Monoclinic VMo2PtTe8 from first principles

This crystal was built from TaMo2PtSe8 (P2/m; itself made from PtSe2 by substitution) by replacing Ta by V, then replacing Se by Te.

The geometry is from r2SCAN+rVV10 (VASP, 500 eV cutoff) under symmetry constraints. Single-point runs followed with BEEF-vdW (VASP). Values from rev-vdW-DF2 (VASP) follow a separate relaxation.

Computing times, on virtual CPUs of a shared Intel Xeon server
Method | k-points | One run
r2SCAN+rVV10 (VASP) | 5×9×3 | not given
rev-vdW-DF2 (VASP) | 5×9×3 | not given
BEEF-vdW (VASP) | 5×9×3 | not given
HSE06 (VASP) | 3×5×2 | not given
PBEsol+DMFT (w2dynamics) | 10×6×2 | 15 min on 16 CPUs
One run is the wall time to compute the 12-atom cell from scratch, at fixed geometry with those k-points, plus any analysis of its bands, orbitals and charges, which differs between methods. DMFT's k-points and times are for primitive cells, which can have fewer atoms, and one run covers its bands and all the iterations of its loop.

A machine-learned potential finds that this structure, once disturbed, distorts and gains at least 95 meV per atom. r2SCAN+rVV10 tends to overstate a metal's moments. BEEF-vdW is a GGA with nonlocal correlation for dispersion forces, fitted with surface chemistry in mind. The density of states is a broadened average over interpolated bands, and can be 20% or more from the value at the Fermi level itself. The spins were started parallel, and another order may lie lower.

Property | Method and value
Formation energy (eV/atom) | r2SCAN+rVV10 gives −0.220, rev-vdW-DF2 gives −0.140
Spin moment per atom (μB) | r2SCAN+rVV10 gives 0.15, rev-vdW-DF2 gives 0.13, BEEF-vdW gives 0.14
Volume per atom (Å³) | r2SCAN+rVV10 gives 26.62, rev-vdW-DF2 gives 25.94
Density of states within 0.4 eV of E_F (states/eV per atom) | r2SCAN+rVV10 gives 0.50, rev-vdW-DF2 gives 0.65, BEEF-vdW gives 0.63

It has no band gap in r2SCAN+rVV10, and the states at the Fermi level are mainly Mo d, Te p and V d. Dynamical mean-field theory (PBEsol+DMFT in w2dynamics; U = 3.2 eV and J = 0.53 eV on Mo d; U = 4.9 eV and J = 0.64 eV on V d; a static U of 2 eV on Te p) describes the paramagnet at 600 K. Such results depend on U and J, and some true Mott insulators stay metals. The paramagnet is a metal whose quasiparticles are damped, so its mass enhancement is rough. It has a mass enhancement of 2.9 and unscreened d moments of up to 2.0 μB.

{"space_group": "P2/m (No. 10)", "abc_angstrom": [6.377, 3.674, 13.633], "angles": [90, 90.31, 90], "sites": [["Te", "2n", 0.1695, 0.5, 0.6231], ["Te", "2m", 0.6686, 0, 0.1286], ["Te", "2n", 0.1683, 0.5, 0.1293], ["Te", "2m", 0.3371, 0, 0.3793], ["Mo", "1a", 0, 0, 0], ["Mo", "1e", 0.5, 0.5, 0], ["V", "1c", 0, 0, 0.5], ["Pt", "1h", 0.5, 0.5, 0.5]]}